Relaxed structures: Mo

Films of Mo with (001) faces were cut to different thicknesses. Each has the bulk's composition, and bare surfaces. The in-plane lattice was held at the bulk's, and all atoms relaxed.

The (001) surface of Mo (Im-3m), 6.3 Å film, relaxed in r2SCAN (VASP):
4
Lattice="3.1533 0 0 0 3.1533 0 0 0 17.6957" pbc="T T F"
Mo 1.577 1.577 6.651
Mo 0 0 7.982
Mo 1.577 1.577 9.714
Mo 0 0 11.044

The (001) surface of Mo (Im-3m), 7.8 Å film, relaxed in r2SCAN (VASP):
5
Lattice="3.1533 0 0 0 3.1533 0 0 0 19.261" pbc="T T F"
Mo 1.577 1.577 6.632
Mo 0 0 8.022
Mo 1.577 1.577 9.63
Mo 0 0 11.239
Mo 1.577 1.577 12.629

The (001) surface of Mo (Im-3m), 9.4 Å film, relaxed in r2SCAN (VASP):
6
Lattice="3.1533 0 0 0 3.1533 0 0 0 20.8262" pbc="T T F"
Mo 1.577 1.577 6.633
Mo 0 0 7.998
Mo 1.577 1.577 9.662
Mo 0 0 11.164
Mo 1.577 1.577 12.828
Mo 0 0 14.193

The (001) surface of Mo (Im-3m), 11.0 Å film, relaxed in r2SCAN (VASP):
7
Lattice="3.1533 0 0 0 3.1533 0 0 0 22.3915" pbc="T T F"
Mo 1.577 1.577 6.621
Mo 0 0 8.01
Mo 1.577 1.577 9.625
Mo 0 0 11.196
Mo 1.577 1.577 12.767
Mo 0 0 14.381
Mo 1.577 1.577 15.771
